Relaxed structures: Mg6MnO8

One point defect at a time was put into Mg6MnO8: O vacancy (6-fold site); O vacancy (5-fold site); O interstitial. The perfect cell has 30 atoms. Its lattice was held, and the atoms relaxed.

Mg6MnO8 (Fm-3m), spin-polarized, relaxed in HSE06:
{"group": "Fm-3m", "cell": {"a": 8.359}, "sites": [["Mg", "24d", 0, 0.25, 0.25], ["Mn", "4a", 0, 0, 0], ["O", "8c", 0.25, 0.25, 0.25], ["O", "24e", 0, 0, 0.2274]]}

A neutral O vacancy (6-fold site) in Mg6MnO8 (Fm-3m), 30-atom cell, spin-polarized, relaxed in HSE06:
{"group": "P-4m2", "cell": {"a": 5.911, "c": 8.359}, "sites": [["Mg", "2e", 0, 0, 0.2484], ["Mg", "2f", 0.5, 0.5, 0.2493], ["Mg", "4h", 0.2502, 0.2502, 0], ["Mg", "4i", 0.251, 0.251, 0.5], ["Mn", "2g", 0, 0.5, 0.2496], ["O", "1a", 0, 0, 0], ["O", "1b", 0.5, 0.5, 0], ["O", "1c", 0.5, 0.5, 0.5], ["O", "2g", 0, 0.5, 0.0221], ["O", "2g", 0, 0.5, 0.4767], ["O", "8l", 0.2276, 0.2731, 0.2494]]}

A neutral O vacancy (6-fold site) in Mg6MnO8 (Fm-3m), 30-atom cell, spin-polarized, relaxed in PBEsol:
{"group": "P-4m2", "cell": {"a": 5.921, "c": 8.373}, "sites": [["Mg", "2e", 0, 0, 0.2466], ["Mg", "2f", 0.5, 0.5, 0.2491], ["Mg", "4h", 0.2502, 0.2502, 0], ["Mg", "4i", 0.2526, 0.2526, 0.5], ["Mn", "2g", 0, 0.5, 0.2498], ["O", "1a", 0, 0, 0], ["O", "1b", 0.5, 0.5, 0], ["O", "1c", 0.5, 0.5, 0.5], ["O", "2g", 0, 0.5, 0.0212], ["O", "2g", 0, 0.5, 0.478], ["O", "8l", 0.2281, 0.2714, 0.2504]]}

A neutral O vacancy (6-fold site) in Mg6MnO8 (Fm-3m), 30-atom cell, spin-polarized, relaxed in r2SCAN:
{"group": "P-4m2", "cell": {"a": 5.914, "c": 8.363}, "sites": [["Mg", "2e", 0, 0, 0.2476], ["Mg", "2f", 0.5, 0.5, 0.2492], ["Mg", "4h", 0.2502, 0.2502, 0], ["Mg", "4i", 0.2517, 0.2517, 0.5], ["Mn", "2g", 0, 0.5, 0.2497], ["O", "1a", 0, 0, 0], ["O", "1b", 0.5, 0.5, 0], ["O", "1c", 0.5, 0.5, 0.5], ["O", "2g", 0, 0.5, 0.0209], ["O", "2g", 0, 0.5, 0.4778], ["O", "8l", 0.2285, 0.2717, 0.2498]]}

A neutral O vacancy (5-fold site) in Mg6MnO8 (Fm-3m), 30-atom cell, spin-polarized, relaxed in HSE06:
{"group": "P4mm", "cell": {"a": 5.911, "c": 8.359}, "sites": [["Mg", "2c", 0, 0.5, 0.0004], ["Mg", "2c", 0, 0.5, 0.4987], ["Mg", "4d", 0.2453, 0.2453, 0.2502], ["Mg", "4d", 0.259, 0.259, 0.752], ["Mn", "1a", 0, 0, 0.9931], ["Mn", "1b", 0.5, 0.5, 0.498], ["O", "1a", 0, 0, 0.2461], ["O", "1b", 0.5, 0.5, 0.2741], ["O", "1b", 0.5, 0.5, 0.729], ["O", "2c", 0, 0.5, 0.2493], ["O", "2c", 0, 0.5, 0.7483], ["O", "4d", 0.2289, 0.2289, 0.9939], ["O", "4d", 0.2731, 0.2731, 0.5026]]}

A neutral O vacancy (5-fold site) in Mg6MnO8 (Fm-3m), 30-atom cell, spin-polarized, relaxed in PBEsol:
{"group": "P4mm", "cell": {"a": 5.921, "c": 8.373}, "sites": [["Mg", "2c", 0, 0.5, 0.0003], ["Mg", "2c", 0, 0.5, 0.4989], ["Mg", "4d", 0.2459, 0.2459, 0.2504], ["Mg", "4d", 0.2572, 0.2572, 0.7517], ["Mn", "1a", 0, 0, 0.9921], ["Mn", "1b", 0.5, 0.5, 0.4986], ["O", "1a", 0, 0, 0.2432], ["O", "1b", 0.5, 0.5, 0.2729], ["O", "1b", 0.5, 0.5, 0.7302], ["O", "2c", 0, 0.5, 0.2492], ["O", "2c", 0, 0.5, 0.7488], ["O", "4d", 0.2282, 0.2282, 0.9948], ["O", "4d", 0.2721, 0.2721, 0.5023]]}

A neutral O vacancy (5-fold site) in Mg6MnO8 (Fm-3m), 30-atom cell, spin-polarized, relaxed in r2SCAN:
{"group": "P4mm", "cell": {"a": 5.914, "c": 8.363}, "sites": [["Mg", "2c", 0, 0.5, 0.0004], ["Mg", "2c", 0, 0.5, 0.4988], ["Mg", "4d", 0.2456, 0.2456, 0.2501], ["Mg", "4d", 0.2581, 0.2581, 0.752], ["Mn", "1a", 0, 0, 0.9919], ["Mn", "1b", 0.5, 0.5, 0.4981], ["O", "1a", 0, 0, 0.2443], ["O", "1b", 0.5, 0.5, 0.2728], ["O", "1b", 0.5, 0.5, 0.7301], ["O", "2c", 0, 0.5, 0.2493], ["O", "2c", 0, 0.5, 0.7486], ["O", "4d", 0.2293, 0.2293, 0.9946], ["O", "4d", 0.2719, 0.2719, 0.5024]]}

A neutral O interstitial in Mg6MnO8 (Fm-3m), 30-atom cell, spin-polarized, relaxed in HSE06:
31
Lattice="0 -4.1795 -4.1795 0 -4.1795 4.1795 -8.359 0 0" pbc="T T T"
O -0.004 -4.217 -2.286
O -2.095 -6.278 -2.072
Mg -6.252 -4.228 -2.147
Mg -2.092 -4.188 -2.089
O -6.264 -2.137 -2.106
Mg -0.002 -2.137 -2.069
Mg -4.17 -2.099 -2.003
O -2.054 -2.103 -2.047
O -4.167 -4.239 -1.877
O -4.596 -7.006 -0.321
O -8.35 -6.494 -0.007
Mg -6.392 -6.309 -0.033
Mg -1.933 -6.25 0.012
O -6.044 -4.263 -0.024
Mn -4.147 -4.144 0.008
O -2.246 -4.134 0.014
O -4.197 -2.272 -0.005
Mg -6.319 -2.156 -0.024
Mg -2.075 -2.091 0.012
O -0.029 -1.953 -0.011
O -6.537 -0.103 -0.032
Mn -0.019 -0.06 -0.009
O -1.909 -0.012 0.012
O -3.834 -5.978 0.255
O -4.177 -4.196 1.852
O -6.336 -2.123 2.009
Mg -4.205 -2.128 2.028
Mg -6.272 -4.213 2.08
Mg -2.104 -4.187 2.118
Mg -0.012 -2.133 2.051
O -0.017 -4.22 2.267

A neutral O interstitial in Mg6MnO8 (Fm-3m), 30-atom cell, spin-polarized, relaxed in PBEsol:
31
Lattice="0 -4.1864 -4.1864 0 -4.1864 4.1864 -8.3729 0 0" pbc="T T T"
O -0.004 -4.223 -2.285
Mg -6.26 -4.231 -2.154
O -2.1 -6.289 -2.076
Mg -2.096 -4.195 -2.093
O -6.274 -2.137 -2.111
O -2.062 -2.107 -2.055
Mg -0.001 -2.14 -2.072
Mg -4.178 -2.106 -2.015
O -4.177 -4.241 -1.888
O -4.613 -7.057 -0.291
O -8.362 -6.498 -0.008
Mg -6.404 -6.313 -0.031
Mg -1.932 -6.261 0.009
O -6.062 -4.265 -0.025
Mn -4.158 -4.145 0.004
O -2.245 -4.144 0.013
O -4.203 -2.262 -0.002
Mg -6.324 -2.158 -0.023
Mg -2.084 -2.092 0.012
O -0.028 -1.963 -0.011
O -6.543 -0.104 -0.034
Mn -0.019 -0.061 -0.011
O -1.917 -0.01 0.01
O -3.836 -5.982 0.235
O -4.185 -4.205 1.862
O -6.339 -2.124 2.019
Mg -4.211 -2.136 2.048
Mg -6.28 -4.218 2.085
Mg -2.107 -4.196 2.118
Mg -0.011 -2.135 2.054
O -0.016 -4.226 2.264

A neutral O interstitial in Mg6MnO8 (Fm-3m), 30-atom cell, spin-polarized, relaxed in r2SCAN:
31
Lattice="0 -4.1815 -4.1815 0 -4.1815 4.1815 -8.363 0 0" pbc="T T T"
O -0.004 -4.219 -2.279
Mg -6.252 -4.226 -2.151
O -2.096 -6.282 -2.075
Mg -2.094 -4.19 -2.092
O -6.268 -2.134 -2.108
O -2.057 -2.104 -2.053
Mg -0.002 -2.14 -2.068
Mg -4.171 -2.103 -2.022
O -4.171 -4.235 -1.888
O -4.619 -7.05 -0.277
O -8.353 -6.489 -0.007
Mg -6.401 -6.303 -0.029
Mg -1.927 -6.252 0.009
O -6.057 -4.26 -0.025
Mn -4.151 -4.137 0.003
O -2.238 -4.136 0.012
O -4.198 -2.258 -0.003
Mg -6.315 -2.154 -0.023
Mg -2.083 -2.088 0.011
O -0.029 -1.963 -0.01
O -6.535 -0.106 -0.033
Mn -0.02 -0.062 -0.01
O -1.918 -0.01 0.009
O -3.823 -5.976 0.224
O -4.179 -4.199 1.861
O -6.331 -2.122 2.019
Mg -6.274 -4.214 2.083
Mg -2.103 -4.191 2.114
Mg -4.205 -2.137 2.056
Mg -0.01 -2.134 2.051
O -0.016 -4.222 2.258
